Relaxed structures from a DFT study of interstitial W in AlN (P63mc)

They can include metastable forms and reference structures, such as a clean host or a free molecule. Learned potentials proposed many of the starting structures, and made any amorphous part.

A periodic cell (Al32N32W, charge +4), relaxed in r2SCAN:
65
Lattice="7.7677 2.6908 -4.9791 -1.5535 8.0724 -4.9791 7.7677 2.6908 4.9791" pbc="T T T"
W 6.613 10.547 -9.041
N 4.742 9.88 -8.115
N 7.732 9.903 -7.784
Al 3.109 8.963 -7.459
Al 6.1 8.795 -7.227
N 4.698 6.28 -5.562
N 7.759 6.429 -5.612
N 3.111 8.978 -5.57
N 10.758 11.619 -5.612
N 9.317 8.989 -5.502
N 6.187 8.995 -5.409
Al 7.745 4.718 -5.138
Al 12.232 12.487 -5.136
Al 4.665 4.499 -4.954
Al 3.132 7.168 -4.989
Al 9.35 7.189 -4.984
Al 10.892 9.861 -4.983
Al 6.194 7.179 -4.918
Al 4.611 9.912 -4.921
Al 7.779 9.877 -4.909
N 7.81 4.432 -3.136
N 1.567 4.522 -3.091
N 4.673 4.495 -3.072
N 10.883 4.503 -3.079
N 9.349 7.12 -3.108
N 3.095 7.17 -3.09
N 12.447 7.181 -3.065
N 10.952 9.897 -3.108
N 13.985 9.874 -3.079
N 6.22 7.149 -3.047
N 4.619 9.885 -3.028
N 7.801 9.864 -2.907
Al 6.129 8.932 -2.589
Al 9.502 8.882 -2.616
Al 3.123 3.624 -2.476
Al 0.015 3.657 -2.522
Al 4.651 6.272 -2.476
Al 7.789 6.305 -2.481
Al 10.92 6.288 -2.479
Al 3.068 8.946 -2.522
Al 12.457 8.95 -2.479
Al 6.172 3.628 -2.431
Al 1.623 6.254 -2.418
Al 9.428 3.798 -2.247
Al 7.917 9.796 -0.947
N 9.448 8.913 -0.717
N 1.501 0.919 -0.602
N 3.11 3.599 -0.591
N 6.213 3.605 -0.567
N 4.667 6.297 -0.591
N 7.779 6.297 -0.592
N 10.908 6.27 -0.583
N 6.184 9.025 -0.603
N 14.052 6.256 -0.531
N 9.3 3.625 -0.43
Al 3.119 1.824 0.011
Al 4.652 4.507 0.013
Al 6.21 7.172 0.011
Al 9.357 7.183 -0.01
Al 7.717 4.53 0.057
Al 10.877 4.525 0.062
N 10.915 4.518 1.932
N 7.746 4.536 1.951
Al 9.325 3.705 2.391
Al 6.211 3.607 2.505

A periodic cell (Al32N32W, charge +4, atomic moments summing to 1.7 μB), relaxed in r2SCAN:
65
Lattice="7.7677 2.6908 -4.9791 -1.5535 8.0724 -4.9791 7.7677 2.6908 4.9791" pbc="T T T"
W 6.43 10.638 -9.079
N 4.724 9.883 -8.081
N 7.699 9.906 -7.818
Al 3.105 8.953 -7.447
Al 6.178 8.823 -7.243
N 4.694 6.268 -5.556
N 7.754 6.425 -5.616
N 3.104 8.963 -5.56
N 10.741 11.6 -5.616
N 9.305 8.979 -5.507
N 6.183 8.986 -5.405
Al 7.738 4.717 -5.176
Al 12.213 12.468 -5.178
Al 3.13 7.155 -4.98
Al 9.341 7.185 -4.983
Al 10.876 9.845 -4.983
Al 4.647 4.493 -4.947
Al 6.185 7.174 -4.916
Al 4.607 9.893 -4.919
Al 7.772 9.864 -4.902
N 7.785 4.423 -3.102
N 1.556 4.517 -3.088
N 4.648 4.492 -3.065
N 10.863 4.485 -3.075
N 9.334 7.106 -3.106
N 3.08 7.158 -3.088
N 12.428 7.176 -3.051
N 10.942 9.89 -3.106
N 13.975 9.877 -3.075
N 6.21 7.137 -3.042
N 4.611 9.872 -3.017
N 7.797 9.85 -2.897
Al 6.128 8.92 -2.586
Al 9.499 8.867 -2.612
Al 3.1 3.617 -2.47
Al 0.005 3.656 -2.531
Al 4.632 6.271 -2.47
Al 7.78 6.289 -2.468
Al 10.9 6.265 -2.472
Al 3.051 8.932 -2.531
Al 12.453 8.954 -2.472
Al 6.119 3.643 -2.383
Al 1.568 6.27 -2.438
Al 9.43 3.693 -2.265
Al 7.925 9.777 -0.937
N 9.448 8.897 -0.708
N 1.505 0.881 -0.598
N 3.096 3.581 -0.583
N 4.661 6.292 -0.583
N 7.772 6.285 -0.581
N 10.901 6.256 -0.577
N 6.205 9.02 -0.598
N 6.195 3.599 -0.535
N 14.041 6.245 -0.53
N 9.292 3.607 -0.426
Al 3.115 1.803 0.018
Al 4.63 4.503 0.032
Al 6.211 7.165 0.019
Al 9.351 7.167 -0.001
Al 7.719 4.518 0.06
Al 10.862 4.511 0.063
N 10.907 4.508 1.937
N 7.738 4.526 1.962
Al 9.321 3.688 2.394
Al 6.197 3.599 2.493

A periodic cell (Al32N32W, charge +2), relaxed in r2SCAN:
65
Lattice="7.7677 2.6908 -4.9791 -1.5535 8.0724 -4.9791 7.7677 2.6908 4.9791" pbc="T T T"
W 6.027 10.65 -9.076
N 7.774 9.836 -8.008
N 4.694 9.896 -7.71
Al 3.12 8.974 -7.371
Al 6.217 8.854 -7.282
Al 12.317 12.493 -5.812
N 7.783 6.412 -5.59
N 10.772 11.604 -5.65
N 4.701 6.272 -5.535
N 3.091 8.963 -5.454
N 9.337 8.985 -5.536
N 6.221 8.979 -5.407
Al 7.757 4.711 -5.064
Al 3.159 7.147 -4.956
Al 4.661 4.481 -4.929
Al 6.211 7.178 -4.913
Al 9.348 7.214 -4.945
Al 4.644 9.879 -4.909
Al 7.803 9.88 -4.929
Al 10.885 9.879 -4.948
N 1.575 4.483 -3.07
N 10.826 4.504 -3.072
N 3.096 7.128 -3.081
N 9.323 7.166 -3.057
N 10.906 9.903 -3.054
N 4.643 4.496 -3.033
N 7.73 4.502 -3.031
N 6.221 7.148 -3.039
N 12.395 7.202 -3.038
N 7.82 9.876 -3.034
N 13.985 9.853 -3.049
N 4.642 9.861 -2.876
Al 2.973 8.89 -2.577
Al 0.026 3.626 -2.502
Al 3.105 3.583 -2.454
Al 6.311 8.922 -2.549
Al 9.386 8.957 -2.509
Al 9.345 3.617 -2.391
Al 1.568 6.246 -2.448
Al 4.653 6.281 -2.447
Al 7.777 6.288 -2.437
Al 10.871 6.279 -2.445
Al 12.431 8.982 -2.45
Al 6.111 3.657 -2.296
N 3.098 3.587 -0.561
N 10.908 6.247 -0.552
N 4.66 6.292 -0.558
N 13.995 6.331 -0.624
N 6.268 8.943 -0.631
N 9.45 8.896 -0.623
N 1.498 0.859 -0.519
N 9.313 3.595 -0.527
N 7.78 6.285 -0.548
N 6.197 3.623 -0.421
Al 7.965 9.733 -0.098
Al 3.075 1.806 0.034
Al 9.364 7.132 0.024
Al 6.212 7.167 0.037
Al 4.615 4.517 0.061
Al 7.785 4.51 0.059
Al 10.883 4.476 0.059
N 7.804 4.511 1.951
N 10.896 4.473 1.962
Al 6.211 3.699 2.433
Al 9.336 3.586 2.523

A periodic cell (Al32N32W, charge +2, atomic moments summing to 1.7 μB), relaxed in r2SCAN:
65
Lattice="7.7677 2.6908 -4.9791 -1.5535 8.0724 -4.9791 7.7677 2.6908 4.9791" pbc="T T T"
W 6.429 10.64 -9.141
N 4.665 9.828 -8.058
N 7.73 9.888 -7.709
Al 3.107 8.953 -7.442
Al 6.194 8.872 -7.272
N 4.684 6.261 -5.558
N 7.756 6.436 -5.62
N 3.092 8.958 -5.55
N 10.732 11.593 -5.62
N 9.316 8.973 -5.497
N 6.168 8.978 -5.409
Al 7.784 4.74 -5.097
Al 12.216 12.416 -5.099
Al 4.672 4.478 -4.952
Al 3.122 7.156 -4.975
Al 9.348 7.19 -4.979
Al 10.876 9.836 -4.979
Al 6.182 7.178 -4.929
Al 4.606 9.889 -4.937
Al 7.762 9.87 -4.949
N 1.571 4.507 -3.082
N 4.669 4.48 -3.069
N 7.803 4.501 -3.079
N 10.861 4.486 -3.069
N 6.212 7.135 -3.058
N 9.337 7.127 -3.099
N 3.096 7.15 -3.082
N 12.437 7.171 -3.053
N 10.925 9.878 -3.099
N 13.974 9.878 -3.069
N 4.607 9.877 -3.045
N 7.78 9.86 -2.897
Al 6.119 8.918 -2.571
Al 9.456 8.892 -2.599
Al 0.004 3.65 -2.529
Al 3.119 3.608 -2.471
Al 4.649 6.259 -2.471
Al 7.782 6.288 -2.463
Al 10.896 6.267 -2.476
Al 3.055 8.935 -2.529
Al 12.449 8.958 -2.476
Al 6.186 3.604 -2.444
Al 1.55 6.281 -2.445
Al 9.396 3.655 -2.293
Al 7.885 9.799 -0.846
N 1.539 0.979 -0.653
N 6.136 8.942 -0.653
N 9.435 8.904 -0.701
N 3.113 3.592 -0.58
N 6.206 3.593 -0.567
N 4.66 6.272 -0.581
N 7.77 6.298 -0.571
N 10.902 6.268 -0.579
N 14.052 6.239 -0.53
N 9.291 3.625 -0.43
Al 3.104 1.805 0.017
Al 4.651 4.49 0.023
Al 7.721 4.521 0.042
Al 6.203 7.173 0.017
Al 9.346 7.173 0.004
Al 10.857 4.512 0.05
N 7.732 4.527 1.933
N 10.909 4.508 1.921
Al 9.319 3.697 2.409
Al 6.211 3.591 2.511

A periodic cell (Al32N32W), relaxed in r2SCAN:
65
Lattice="7.7677 2.6908 -4.9791 -1.5535 8.0724 -4.9791 7.7677 2.6908 4.9791" pbc="T T T"
N 4.467 9.781 -8.122
Al 6.209 9.001 -7.414
N 7.774 6.449 -5.652
N 10.732 11.571 -5.65
N 4.706 6.272 -5.556
N 9.328 8.966 -5.552
N 3.093 8.952 -5.53
N 6.195 9.001 -5.532
Al 7.756 4.759 -5.079
Al 12.186 12.433 -5.078
Al 3.168 7.154 -4.969
Al 6.21 7.225 -4.958
Al 9.347 7.198 -4.972
Al 10.869 9.833 -4.972
Al 4.64 9.879 -4.955
Al 7.766 9.868 -4.968
Al 4.664 4.484 -4.933
W 7.762 2.689 -4.078
N 1.611 4.457 -3.088
N 10.849 4.484 -3.066
N 7.747 4.695 -3.144
N 0.188 7.066 -3.147
N 3.16 7.141 -3.088
N 6.218 7.226 -3.059
N 9.338 7.18 -3.088
N 12.421 7.18 -3.057
N 7.77 9.866 -3.051
N 10.88 9.851 -3.087
N 13.969 9.89 -3.066
N 4.67 4.48 -3.043
N 4.632 9.875 -3.044
Al 3.135 3.557 -2.472
Al 1.628 6.236 -2.473
Al 4.702 6.27 -2.472
Al 7.773 6.35 -2.46
Al 10.873 6.267 -2.477
Al 3.058 8.931 -2.546
Al 6.2 8.995 -2.47
Al 9.356 8.95 -2.545
Al 12.438 8.977 -2.477
Al 10.815 11.621 -2.459
Al 6.23 3.578 -2.43
Al 9.29 3.579 -2.434
N 9.474 8.881 -0.674
N 1.553 0.9 -0.562
N 3.112 3.582 -0.574
N 9.284 3.59 -0.552
N 10.904 6.243 -0.577
N 4.668 6.277 -0.574
N 7.776 6.3 -0.552
N 13.972 6.284 -0.56
N 6.213 8.967 -0.565
N 6.199 3.597 -0.546
Al 8.009 9.726 -0.096
Al 3.096 1.795 0.036
Al 4.651 4.49 0.024
Al 7.746 4.497 0.024
Al 10.83 4.464 0.022
Al 9.37 7.133 0.01
Al 6.208 7.184 0.036
N 7.747 4.506 1.935
N 10.833 4.457 1.921
Al 7.777 6.341 2.432
Al 6.197 3.598 2.51
Al 9.292 3.588 2.511

A periodic cell (Al32N32W, charge +6), relaxed in r2SCAN:
65
Lattice="7.7677 2.6908 -4.9791 -1.5535 8.0724 -4.9791 7.7677 2.6908 4.9791" pbc="T T T"
Al 6.214 8.812 -8.329
N 4.745 9.917 -8.046
N 7.677 9.919 -8.027
Al 3.138 8.958 -7.46
W 6.225 10.746 -6.432
N 4.667 6.348 -5.601
N 3.154 8.968 -5.576
N 7.764 6.349 -5.538
N 9.331 8.966 -5.535
N 6.224 9.11 -5.487
N 10.812 11.631 -5.533
Al 7.76 4.574 -5.128
Al 12.348 12.528 -5.139
Al 3.109 7.184 -4.961
Al 6.202 7.162 -4.951
Al 9.359 7.178 -4.965
Al 10.894 9.834 -4.963
Al 4.526 9.767 -4.698
Al 7.945 9.769 -4.707
Al 6.065 3.677 -3.321
Al 9.456 3.671 -3.326
N 10.99 4.543 -3.174
N 4.536 4.558 -3.193
N 13.99 9.74 -3.178
N 7.764 4.396 -3.074
N 1.511 4.516 -3.074
N 3.059 7.2 -3.074
N 6.216 7.172 -3.052
N 9.326 7.153 -3.084
N 12.452 7.164 -3.076
N 10.899 9.877 -3.083
N 4.674 9.854 -2.866
N 7.79 9.857 -2.876
Al 3.072 3.627 -2.517
Al 4.609 6.292 -2.518
Al 7.794 6.259 -2.484
Al 10.874 6.277 -2.507
Al 12.433 8.975 -2.507
Al 0.004 3.656 -2.433
Al 1.545 6.284 -2.445
Al 3.05 8.933 -2.427
Al 6.234 8.914 -2.392
Al 9.413 8.918 -2.445
N 3.137 3.626 -0.638
N 4.642 6.234 -0.64
N 7.795 6.239 -0.6
N 10.819 6.244 -0.622
N 9.371 8.942 -0.571
N 6.347 3.508 -0.527
N 9.205 3.507 -0.517
N 1.601 0.925 -0.41
N 13.93 6.314 -0.425
N 6.214 8.918 -0.41
Al 7.85 9.823 -0.152
Al 3.249 1.892 -0.097
Al 6.202 7.001 -0.102
Al 12.259 7.275 -0.104
Al 4.635 4.5 -0.001
Al 10.882 4.507 0.028
Al 9.314 7.172 0.019
Al 7.792 4.649 0.272
N 10.88 4.486 1.926
N 7.788 4.482 2.104
Al 6.181 3.612 2.579
Al 9.379 3.603 2.589

A periodic cell (Al32N32W, charge +1, atomic moments summing to 0.8 μB), relaxed in r2SCAN:
65
Lattice="7.7677 2.6908 -4.9791 -1.5535 8.0724 -4.9791 7.7677 2.6908 4.9791" pbc="T T T"
W 6.049 10.655 -9.089
N 7.814 9.805 -8.011
N 4.643 9.865 -7.621
Al 3.098 8.964 -7.373
Al 6.202 8.891 -7.299
Al 12.33 12.505 -5.755
N 7.788 6.416 -5.595
N 10.775 11.606 -5.649
N 4.696 6.28 -5.532
N 9.348 8.98 -5.528
N 3.07 8.951 -5.441
N 6.237 8.975 -5.409
Al 7.753 4.713 -5.058
Al 4.645 9.878 -4.973
Al 4.663 4.484 -4.925
Al 3.155 7.147 -4.945
Al 6.216 7.183 -4.919
Al 9.35 7.21 -4.943
Al 7.806 9.879 -4.936
Al 10.89 9.881 -4.945
N 1.583 4.477 -3.066
N 10.824 4.501 -3.064
N 3.11 7.127 -3.071
N 9.322 7.169 -3.055
N 10.896 9.89 -3.054
N 4.645 4.491 -3.028
N 7.724 4.541 -3.034
N 6.221 7.153 -3.045
N 12.388 7.204 -3.042
N 7.819 9.877 -3.043
N 13.981 9.857 -3.043
N 4.644 9.867 -2.885
Al 2.989 8.9 -2.575
Al 0.023 3.631 -2.503
Al 3.112 3.575 -2.455
Al 6.302 8.93 -2.547
Al 9.377 8.956 -2.506
Al 9.32 3.598 -2.421
Al 1.578 6.243 -2.441
Al 4.665 6.276 -2.445
Al 7.773 6.291 -2.434
Al 10.868 6.276 -2.445
Al 12.428 8.986 -2.448
Al 6.133 3.625 -2.315
N 3.102 3.585 -0.559
N 10.905 6.249 -0.551
N 4.663 6.293 -0.555
N 13.978 6.369 -0.639
N 6.288 8.916 -0.646
N 9.449 8.895 -0.622
N 1.51 0.87 -0.532
N 9.311 3.59 -0.544
N 7.785 6.287 -0.542
N 6.2 3.637 -0.425
Al 7.964 9.733 -0.077
Al 3.069 1.802 0.042
Al 10.877 4.472 0.049
Al 9.365 7.135 0.029
Al 6.217 7.171 0.043
Al 4.622 4.517 0.058
Al 7.785 4.509 0.051
N 7.8 4.514 1.941
N 10.878 4.469 1.952
Al 6.208 3.695 2.434
Al 9.326 3.586 2.525

A periodic cell (Al32N32W, charge +3, atomic moments summing to 0.8 μB), relaxed in r2SCAN:
65
Lattice="7.7677 2.6908 -4.9791 -1.5535 8.0724 -4.9791 7.7677 2.6908 4.9791" pbc="T T T"
W 6.483 10.623 -9.1
N 4.702 9.863 -8.071
N 7.711 9.915 -7.772
Al 3.117 8.964 -7.45
Al 6.175 8.844 -7.261
N 4.698 6.273 -5.561
N 7.766 6.434 -5.619
N 3.109 8.972 -5.561
N 10.753 11.61 -5.618
N 9.317 8.989 -5.506
N 6.19 8.99 -5.415
Al 7.783 4.735 -5.115
Al 12.235 12.444 -5.113
Al 4.678 4.492 -4.953
Al 3.136 7.167 -4.982
Al 9.356 7.197 -4.985
Al 10.888 9.852 -4.985
Al 6.195 7.183 -4.927
Al 4.618 9.901 -4.934
Al 7.777 9.878 -4.917
N 1.57 4.527 -3.087
N 4.673 4.495 -3.071
N 7.806 4.474 -3.092
N 10.878 4.499 -3.078
N 6.221 7.145 -3.056
N 9.349 7.127 -3.107
N 3.093 7.166 -3.087
N 12.45 7.18 -3.054
N 10.944 9.892 -3.107
N 13.986 9.882 -3.078
N 4.623 9.883 -3.04
N 7.799 9.865 -2.901
Al 6.131 8.925 -2.579
Al 9.49 8.889 -2.608
Al 3.122 3.625 -2.475
Al 0.015 3.656 -2.53
Al 4.651 6.272 -2.475
Al 7.793 6.297 -2.472
Al 10.913 6.281 -2.478
Al 3.069 8.947 -2.529
Al 12.461 8.961 -2.478
Al 6.172 3.628 -2.423
Al 1.57 6.286 -2.437
Al 9.425 3.71 -2.282
Al 7.912 9.799 -0.906
N 9.45 8.912 -0.709
N 1.533 0.944 -0.634
N 3.118 3.599 -0.586
N 6.214 3.604 -0.558
N 4.67 6.289 -0.586
N 7.781 6.301 -0.583
N 10.914 6.275 -0.582
N 6.178 8.988 -0.635
N 14.072 6.243 -0.522
N 9.306 3.623 -0.436
Al 3.119 1.816 0.009
Al 4.656 4.504 0.023
Al 7.731 4.529 0.045
Al 6.216 7.178 0.009
Al 9.358 7.181 -0.004
Al 10.874 4.524 0.052
N 7.749 4.533 1.939
N 10.919 4.52 1.924
Al 9.333 3.706 2.401
Al 6.221 3.6 2.506

A periodic cell (Al32N32W, charge +3, atomic moments summing to 2.6 μB), relaxed in r2SCAN:
65
Lattice="7.7677 2.6908 -4.9791 -1.5535 8.0724 -4.9791 7.7677 2.6908 4.9791" pbc="T T T"
W 6.026 10.645 -9.122
N 7.735 9.851 -8.046
N 4.696 9.893 -7.731
Al 3.113 8.968 -7.395
Al 6.21 8.858 -7.233
Al 12.296 12.484 -5.862
N 10.766 11.603 -5.654
N 7.781 6.431 -5.596
N 4.717 6.262 -5.529
N 3.094 8.957 -5.464
N 9.326 8.993 -5.539
N 6.219 8.982 -5.376
Al 7.788 4.728 -5.13
Al 3.171 7.138 -4.963
Al 4.658 4.479 -4.911
Al 6.213 7.175 -4.896
Al 9.348 7.221 -4.948
Al 4.638 9.876 -4.9
Al 7.804 9.885 -4.91
Al 10.881 9.881 -4.948
N 1.568 4.493 -3.076
N 7.725 4.454 -3.072
N 10.823 4.502 -3.075
N 3.089 7.124 -3.089
N 9.319 7.152 -3.061
N 10.908 9.895 -3.057
N 4.654 4.487 -3.016
N 6.221 7.139 -3.022
N 12.396 7.2 -3.027
N 7.826 9.872 -3.015
N 13.981 9.872 -3.039
N 4.638 9.856 -2.869
Al 2.96 8.88 -2.587
Al 6.314 8.921 -2.559
Al 0.021 3.646 -2.508
Al 3.1 3.59 -2.455
Al 1.564 6.248 -2.451
Al 9.397 8.943 -2.517
Al 9.36 3.627 -2.372
Al 4.645 6.276 -2.441
Al 7.777 6.277 -2.439
Al 10.873 6.278 -2.442
Al 12.433 8.98 -2.445
Al 6.106 3.647 -2.251
N 3.095 3.593 -0.561
N 10.915 6.243 -0.55
N 4.657 6.298 -0.554
N 14.014 6.303 -0.595
N 9.463 8.886 -0.634
N 6.256 8.977 -0.602
N 1.501 0.862 -0.528
N 9.306 3.599 -0.518
N 7.778 6.283 -0.548
N 6.198 3.622 -0.394
Al 8.001 9.753 -0.144
Al 3.09 1.816 0.031
Al 9.371 7.129 0.021
Al 6.206 7.165 0.05
Al 4.609 4.524 0.072
Al 7.782 4.514 0.08
Al 10.885 4.478 0.063
N 7.803 4.52 1.976
N 10.893 4.48 1.962
Al 6.212 3.698 2.421
Al 9.343 3.589 2.509

A periodic cell (Al32N32W, charge +5, atomic moments summing to 0.9 μB), relaxed in r2SCAN:
65
Lattice="7.7677 2.6908 -4.9791 -1.5535 8.0724 -4.9791 7.7677 2.6908 4.9791" pbc="T T T"
W 6.547 10.588 -9.015
N 4.776 9.9 -8.128
N 7.73 9.905 -7.836
Al 3.1 8.956 -7.455
Al 6.112 8.784 -7.208
N 4.705 6.28 -5.561
N 7.762 6.432 -5.613
N 3.114 8.978 -5.57
N 10.752 11.614 -5.613
N 9.32 8.987 -5.508
N 6.192 8.997 -5.398
Al 7.717 4.717 -5.202
Al 12.216 12.509 -5.203
Al 4.656 4.504 -4.952
Al 3.142 7.166 -4.988
Al 9.351 7.186 -4.984
Al 10.895 9.861 -4.984
Al 6.195 7.175 -4.909
Al 4.61 9.911 -4.914
Al 7.789 9.871 -4.904
N 7.81 4.393 -3.148
N 1.568 4.521 -3.093
N 4.666 4.498 -3.069
N 10.88 4.496 -3.078
N 9.349 7.111 -3.109
N 3.097 7.169 -3.093
N 12.436 7.188 -3.066
N 10.959 9.901 -3.109
N 13.989 9.881 -3.079
N 6.222 7.15 -3.039
N 4.619 9.883 -3.011
N 7.805 9.862 -2.909
Al 6.134 8.934 -2.603
Al 9.52 8.872 -2.619
Al 3.117 3.624 -2.472
Al 0.019 3.667 -2.527
Al 4.649 6.277 -2.472
Al 7.791 6.317 -2.476
Al 10.92 6.282 -2.477
Al 3.062 8.938 -2.527
Al 12.462 8.954 -2.477
Al 6.139 3.647 -2.398
Al 1.633 6.249 -2.423
Al 9.445 3.793 -2.228
Al 7.946 9.781 -0.983
N 9.461 8.907 -0.714
N 1.478 0.864 -0.569
N 3.105 3.588 -0.589
N 4.674 6.306 -0.59
N 7.778 6.294 -0.591
N 10.91 6.265 -0.582
N 6.221 9.076 -0.568
N 6.207 3.608 -0.55
N 14.039 6.261 -0.547
N 9.3 3.618 -0.419
Al 3.123 1.818 0.017
Al 4.639 4.514 0.019
Al 6.215 7.175 0.017
Al 9.362 7.177 -0.009
Al 7.718 4.531 0.065
Al 10.88 4.527 0.07
N 10.915 4.516 1.941
N 7.747 4.537 1.967
Al 9.326 3.7 2.376
Al 6.197 3.615 2.487

A periodic cell (Al32N32W, charge +5, atomic moments summing to 0.9 μB), relaxed in r2SCAN:
65
Lattice="7.7677 2.6908 -4.9791 -1.5535 8.0724 -4.9791 7.7677 2.6908 4.9791" pbc="T T T"
N 4.663 9.91 -8.094
N 7.756 9.875 -8.045
Al 6.179 8.968 -7.544
Al 3.208 9.068 -7.381
N 6.078 8.932 -5.655
N 4.626 6.339 -5.624
N 7.74 6.328 -5.595
N 10.877 11.609 -5.573
N 3.065 9.016 -5.525
N 9.317 9.1 -5.521
Al 7.568 9.734 -5.17
Al 11.067 9.736 -5.162
Al 7.725 4.548 -4.986
Al 4.733 4.603 -4.981
Al -0.027 7.217 -4.968
Al 3.097 7.204 -4.976
Al 6.179 7.186 -5.01
Al 9.282 7.209 -5.023
Al 4.635 9.905 -4.977
Al 12.479 12.613 -4.984
Al 9.308 10.759 -3.994
N 12.431 7.25 -3.153
N 10.784 9.948 -3.165
N 7.832 9.956 -3.166
N 4.65 4.487 -3.117
N 7.748 4.522 -3.096
N 3.121 7.18 -3.076
N 6.232 7.225 -3.122
N 9.286 7.214 -3.131
N 4.677 9.914 -3.089
N 13.957 9.899 -3.147
N 1.548 4.516 -3.049
N 10.871 4.539 -2.848
Al 10.874 6.446 -2.697
Al 9.228 3.571 -2.576
Al 4.71 6.282 -2.567
Al 3.193 8.947 -2.582
Al -0.042 3.641 -2.501
Al 3.103 3.619 -2.524
Al 6.214 3.62 -2.51
Al 1.559 6.32 -2.509
Al 7.755 6.3 -2.514
Al 6.216 8.997 -2.518
Al 12.436 9.022 -2.533
Al 9.296 8.886 -2.385
N 4.785 6.237 -0.687
N 10.858 6.551 -0.656
N 9.315 3.532 -0.579
N 3.097 3.608 -0.594
N 6.24 3.585 -0.62
W 10.868 4.724 -0.559
N 7.821 6.29 -0.614
N 13.95 6.307 -0.62
N 6.226 9.003 -0.631
N 9.292 9.032 -0.559
N 1.533 0.951 -0.541
Al 4.707 4.478 -0.067
Al 3.081 1.837 0.013
Al 7.708 4.534 0.022
Al 6.262 7.199 -0.049
Al 9.229 7.286 0.064
N 10.858 4.422 1.729
N 7.728 4.54 1.894
Al 6.186 3.639 2.469
Al 9.185 3.691 2.583

A periodic cell (Al32N32W, charge +4, atomic moments summing to 1.7 μB), relaxed in r2SCAN:
65
Lattice="7.7677 2.6908 -4.9791 -1.5535 8.0724 -4.9791 7.7677 2.6908 4.9791" pbc="T T T"
N 4.665 9.912 -8.092
N 7.755 9.87 -8.056
Al 6.181 8.969 -7.545
Al 3.204 9.084 -7.359
N 6.086 8.93 -5.656
N 4.629 6.332 -5.625
N 7.742 6.334 -5.598
N 10.972 11.592 -5.63
N 3.07 9.017 -5.507
N 9.319 9.102 -5.525
Al 7.573 9.755 -5.172
Al 11.066 9.757 -5.163
Al 4.691 4.576 -4.988
Al 7.714 4.554 -4.988
Al -0.017 7.215 -4.97
Al 3.1 7.198 -4.979
Al 6.179 7.183 -5.012
Al 9.291 7.211 -5.017
Al 4.643 9.911 -4.982
Al 12.483 12.61 -4.992
Al 9.309 10.808 -3.944
N 12.424 7.248 -3.151
N 7.835 9.965 -3.163
N 10.785 9.959 -3.159
N 4.647 4.489 -3.116
N 7.732 4.531 -3.107
N 3.124 7.176 -3.087
N 6.229 7.227 -3.122
N 9.287 7.213 -3.132
N 4.695 9.922 -3.104
N 13.954 9.899 -3.149
N 1.544 4.519 -3.05
N 10.872 4.53 -2.886
Al 9.217 3.575 -2.589
Al 4.706 6.279 -2.565
Al 10.871 6.442 -2.614
Al 3.205 8.952 -2.595
Al -0.04 3.644 -2.505
Al 3.1 3.613 -2.523
Al 6.206 3.625 -2.512
Al 1.56 6.322 -2.513
Al 7.757 6.303 -2.513
Al 6.223 9.002 -2.522
Al 12.432 9.018 -2.534
Al 9.299 8.885 -2.39
N 4.781 6.236 -0.683
N 10.855 6.538 -0.67
N 9.225 3.519 -0.638
N 3.092 3.614 -0.6
N 6.223 3.59 -0.623
W 10.874 4.615 -0.573
N 7.815 6.296 -0.613
N 13.95 6.31 -0.621
N 6.24 9.006 -0.636
N 9.297 9.025 -0.564
N 1.527 0.953 -0.526
Al 4.689 4.478 -0.059
Al 6.262 7.202 -0.053
Al 3.079 1.848 0.037
Al 7.704 4.531 0.013
Al 9.27 7.26 0.054
N 10.86 4.437 1.823
N 7.728 4.542 1.894
Al 6.181 3.642 2.467
Al 9.192 3.708 2.601

A periodic cell (Al32N32W, charge +4), relaxed in r2SCAN:
65
Lattice="7.7677 2.6908 -4.9791 -1.5535 8.0724 -4.9791 7.7677 2.6908 4.9791" pbc="T T T"
N 4.679 9.927 -8.099
N 7.758 9.87 -8.067
Al 6.189 8.973 -7.54
Al 3.238 9.106 -7.334
N 6.116 8.947 -5.652
N 11.049 11.647 -5.705
N 4.628 6.311 -5.623
N 7.743 6.344 -5.603
N 9.322 9.076 -5.563
N 3.088 9.017 -5.487
Al 7.616 9.798 -5.191
Al 11.027 9.803 -5.182
Al 4.664 4.54 -4.986
Al 7.7 4.575 -4.996
Al -0.001 7.198 -4.978
Al 3.11 7.184 -4.981
Al 6.178 7.188 -5.015
Al 9.295 7.21 -5.015
Al 4.671 9.93 -4.992
Al 12.519 12.646 -5.005
Al 9.313 10.817 -3.796
N 1.54 4.513 -3.056
N 4.642 4.495 -3.11
N 7.712 4.55 -3.127
N 3.129 7.177 -3.091
N 6.222 7.236 -3.123
N 9.299 7.19 -3.122
N 12.403 7.235 -3.134
N 4.717 9.942 -3.126
N 13.945 9.904 -3.146
N 7.829 9.971 -3.144
N 10.801 9.968 -3.139
N 10.873 4.5 -2.879
Al 9.193 3.585 -2.664
Al 3.231 8.961 -2.668
Al 4.705 6.281 -2.556
Al 3.097 3.627 -2.514
Al 6.198 3.643 -2.515
Al -0.044 3.659 -2.507
Al 1.562 6.312 -2.529
Al 7.746 6.312 -2.513
Al 10.87 6.398 -2.544
Al 6.225 9.01 -2.527
Al 12.431 9.009 -2.531
Al 9.309 8.849 -2.377
N 9.146 3.573 -0.719
N 4.752 6.255 -0.668
N 3.088 3.612 -0.596
N 6.198 3.609 -0.628
W 10.873 4.384 -0.552
N 7.789 6.319 -0.617
N 13.959 6.33 -0.629
N 10.856 6.393 -0.619
N 6.251 9.016 -0.642
N 9.316 8.996 -0.559
N 1.526 0.954 -0.507
Al 6.245 7.216 -0.052
Al 3.086 1.85 0.03
Al 4.663 4.492 -0.045
Al 7.667 4.564 -0.004
Al 9.291 7.21 0.051
N 10.862 4.462 1.875
N 7.718 4.558 1.882
Al 6.177 3.651 2.464
Al 9.163 3.732 2.624
